Relaxed structures: SnS2

Shear strain was applied to SnS2 between [11-20] and [0001]. The strain is the decrease of the right angle between them, in hundredths of a radian. Only the atoms relaxed in the strained cells.

SnS2 (P-3m1), +0.75% shear strain between [11-20] and [0001], relaxed in PBE+D3(BJ):
{"group": "P-1", "cell": {"a": 3.669, "b": 3.669, "c": 5.806, "alpha": 90.21, "beta": 90.21, "gamma": 120.0}, "sites": [["S", "2i", 0.3358, 0.6691, 0.2546], ["Sn", "1a", 0, 0, 0]]}

SnS2 (P-3m1), +1.5% shear strain between [11-20] and [0001], relaxed in PBE+D3(BJ):
{"group": "P-1", "cell": {"a": 3.669, "b": 3.669, "c": 5.806, "alpha": 90.43, "beta": 90.43, "gamma": 120.0}, "sites": [["S", "2i", 0.3382, 0.6715, 0.2546], ["Sn", "1a", 0, 0, 0]]}

SnS2 (P-3m1), +2.25% shear strain between [11-20] and [0001], relaxed in PBE+D3(BJ):
{"group": "P-1", "cell": {"a": 3.669, "b": 3.669, "c": 5.806, "alpha": 90.64, "beta": 90.64, "gamma": 120.0}, "sites": [["S", "2i", 0.3407, 0.6739, 0.2546], ["Sn", "1a", 0, 0, 0]]}
